Relaxed structures: Sc2ZrCoCu2Al3

In Sc2ZrCoCu2Al3, a fraction x of the Sc atoms was replaced by Li. Every composition used one cell of 9 atoms with 2 of these sites, and the atoms and the lattice relaxed.

Sc2ZrCoCu2Al3 (Amm2), relaxed in PBEsol (our DFT code):
{"group": "Amm2", "cell": {"a": 3.905, "b": 11.372, "c": 6.48}, "sites": [["Al", "2b", 0.5, 0, 0.0388], ["Al", "4e", 0.5, 0.1198, 0.6778], ["Co", "2a", 0, 0, 0.7972], ["Cu", "4e", 0.5, 0.167, 0.298], ["Sc", "4d", 0, 0.2034, 0.9998], ["Zr", "2a", 0, 0, 0.3924]]}

Sc2ZrCoCu2Al3 (Amm2), relaxed in SG4 (VASP):
{"group": "Amm2", "cell": {"a": 3.904, "b": 11.409, "c": 6.495}, "sites": [["Al", "2b", 0.5, 0, 0.0386], ["Al", "4e", 0.5, 0.1195, 0.6779], ["Co", "2a", 0, 0, 0.7971], ["Cu", "4e", 0.5, 0.167, 0.298], ["Sc", "4d", 0, 0.2035, 0.9998], ["Zr", "2a", 0, 0, 0.3925]]}

Sc2ZrCoCu2Al3 (Amm2), relaxed in r2SCAN+rVV10 (our DFT code):
{"group": "Amm2", "cell": {"a": 3.956, "b": 11.365, "c": 6.469}, "sites": [["Al", "2b", 0.5, 0, 0.0371], ["Al", "4e", 0.5, 0.119, 0.6783], ["Co", "2a", 0, 0, 0.798], ["Cu", "4e", 0.5, 0.167, 0.2981], ["Sc", "4d", 0, 0.2037, 0.9999], ["Zr", "2a", 0, 0, 0.392]]}

Sc2ZrCoCu2Al3 (Amm2), relaxed in HSE06 (our DFT code):
{"group": "Amm2", "cell": {"a": 3.957, "b": 11.495, "c": 6.495}, "sites": [["Al", "2b", 0.5, 0, 0.0375], ["Al", "4e", 0.5, 0.1172, 0.6761], ["Co", "2a", 0, 0, 0.808], ["Cu", "4e", 0.5, 0.1683, 0.298], ["Sc", "4d", 0, 0.2009, 0.9952], ["Zr", "2a", 0, 0, 0.3955]]}

Sc2ZrCoCu2Al3 (Amm2), relaxed in HISS+SOC (our DFT code):
{"group": "Amm2", "cell": {"a": 3.963, "b": 11.477, "c": 6.474}, "sites": [["Al", "2b", 0.5, 0, 0.0369], ["Al", "4e", 0.5, 0.1171, 0.6766], ["Co", "2a", 0, 0, 0.8072], ["Cu", "4e", 0.5, 0.1682, 0.2982], ["Sc", "4d", 0, 0.2008, 0.9953], ["Zr", "2a", 0, 0, 0.3955]]}

LiScZrCoCu2Al3 (Pm), relaxed in PBEsol (our DFT code):
{"group": "Pm", "cell": {"a": 6.442, "b": 3.768, "c": 6.477, "beta": 117.73}, "sites": [["Al", "1b", 0.1996, 0.5, 0.7539], ["Al", "1b", 0.4425, 0.5, 0.2402], ["Al", "1b", 0.9565, 0.5, 0.9976], ["Co", "1a", 0.1965, 0, 0.9938], ["Cu", "1b", 0.5474, 0.5, 0.6633], ["Cu", "1b", 0.865, 0.5, 0.3456], ["Li", "1a", 0.7958, 0, 0.5924], ["Sc", "1a", 0.2069, 0, 0.4087], ["Zr", "1a", 0.6101, 0, 0.0045]]}

LiScZrCoCu2Al3 (Pm), relaxed in SG4 (VASP):
{"group": "Pm", "cell": {"a": 6.389, "b": 3.818, "c": 6.442, "beta": 117.31}, "sites": [["Al", "1b", 0.2021, 0.5, 0.7552], ["Al", "1b", 0.4384, 0.5, 0.2358], ["Al", "1b", 0.9575, 0.5, 0.0007], ["Co", "1a", 0.1932, 0, 0.9906], ["Cu", "1b", 0.5516, 0.5, 0.6623], ["Cu", "1b", 0.8637, 0.5, 0.3487], ["Li", "1a", 0.7958, 0, 0.5916], ["Sc", "1a", 0.2076, 0, 0.4098], ["Zr", "1a", 0.6105, 0, 0.0052]]}

LiScZrCoCu2Al3 (Pm), relaxed in r2SCAN+rVV10 (our DFT code):
{"group": "Pm", "cell": {"a": 6.321, "b": 3.891, "c": 6.396, "beta": 116.92}, "sites": [["Al", "1b", 0.2027, 0.5, 0.7562], ["Al", "1b", 0.4354, 0.5, 0.2329], ["Al", "1b", 0.9597, 0.5, 0.0031], ["Co", "1a", 0.1907, 0, 0.9888], ["Cu", "1b", 0.5547, 0.5, 0.6613], ["Cu", "1b", 0.863, 0.5, 0.3506], ["Li", "1a", 0.7962, 0, 0.591], ["Sc", "1a", 0.2077, 0, 0.4105], ["Zr", "1a", 0.6103, 0, 0.0057]]}

LiScZrCoCu2Al3 (Pm), relaxed in HSE06 (our DFT code):
{"group": "Pm", "cell": {"a": 6.275, "b": 3.92, "c": 6.433, "beta": 115.89}, "sites": [["Al", "1b", 0.2036, 0.5, 0.7555], ["Al", "1b", 0.4298, 0.5, 0.2265], ["Al", "1b", 0.9581, 0.5, 0.0049], ["Co", "1a", 0.1914, 0, 0.9914], ["Cu", "1b", 0.5604, 0.5, 0.6564], ["Cu", "1b", 0.86, 0.5, 0.3538], ["Li", "1a", 0.8065, 0, 0.5988], ["Sc", "1a", 0.2073, 0, 0.406], ["Zr", "1a", 0.6033, 0, 0.0069]]}

LiScZrCoCu2Al3 (Pm), relaxed in HISS+SOC (our DFT code):
{"group": "Pm", "cell": {"a": 6.238, "b": 3.931, "c": 6.398, "beta": 115.42}, "sites": [["Al", "1b", 0.2056, 0.5, 0.7553], ["Al", "1b", 0.4257, 0.5, 0.2223], ["Al", "1b", 0.9576, 0.5, 0.0061], ["Co", "1a", 0.191, 0, 0.9924], ["Cu", "1b", 0.5634, 0.5, 0.6536], ["Cu", "1b", 0.8575, 0.5, 0.3566], ["Li", "1a", 0.8107, 0, 0.6028], ["Sc", "1a", 0.2064, 0, 0.4046], ["Zr", "1a", 0.6023, 0, 0.0063]]}

Li2ZrCoCu2Al3 (Amm2), relaxed in PBEsol (our DFT code):
{"group": "Amm2", "cell": {"a": 2.823, "b": 12.803, "c": 7.13}, "sites": [["Al", "2b", 0.5, 0, 0.051], ["Al", "4e", 0.5, 0.1455, 0.671], ["Co", "2a", 0, 0, 0.7724], ["Cu", "4e", 0.5, 0.1736, 0.3031], ["Li", "4d", 0, 0.1888, 0.9994], ["Zr", "2a", 0, 0, 0.4094]]}

Li2ZrCoCu2Al3 (Amm2), relaxed in SG4 (VASP):
{"group": "Amm2", "cell": {"a": 2.817, "b": 12.844, "c": 7.147}, "sites": [["Al", "2b", 0.5, 0, 0.0517], ["Al", "4e", 0.5, 0.1454, 0.6706], ["Co", "2a", 0, 0, 0.7728], ["Cu", "4e", 0.5, 0.1737, 0.3031], ["Li", "4d", 0, 0.1883, 0.9989], ["Zr", "2a", 0, 0, 0.4102]]}

Li2ZrCoCu2Al3 (Amm2), relaxed in r2SCAN+rVV10 (our DFT code):
{"group": "Amm2", "cell": {"a": 2.842, "b": 12.804, "c": 7.138}, "sites": [["Al", "2b", 0.5, 0, 0.0495], ["Al", "4e", 0.5, 0.1452, 0.6716], ["Co", "2a", 0, 0, 0.7725], ["Cu", "4e", 0.5, 0.174, 0.3033], ["Li", "4d", 0, 0.1891, 0], ["Zr", "2a", 0, 0, 0.4081]]}

Li2ZrCoCu2Al3 (Amm2), relaxed in HSE06 (our DFT code):
{"group": "Amm2", "cell": {"a": 2.861, "b": 12.904, "c": 7.157}, "sites": [["Al", "2b", 0.5, 0, 0.0451], ["Al", "4e", 0.5, 0.1413, 0.6725], ["Co", "2a", 0, 0, 0.7725], ["Cu", "4e", 0.5, 0.176, 0.3052], ["Li", "4d", 0, 0.1886, 0.0015], ["Zr", "2a", 0, 0, 0.4036]]}

Li2ZrCoCu2Al3 (Amm2), relaxed in HISS+SOC (our DFT code):
{"group": "Amm2", "cell": {"a": 2.876, "b": 12.863, "c": 7.123}, "sites": [["Al", "2b", 0.5, 0, 0.043], ["Al", "4e", 0.5, 0.1401, 0.6738], ["Co", "2a", 0, 0, 0.7727], ["Cu", "4e", 0.5, 0.176, 0.3054], ["Li", "4d", 0, 0.1891, 0.0019], ["Zr", "2a", 0, 0, 0.4017]]}
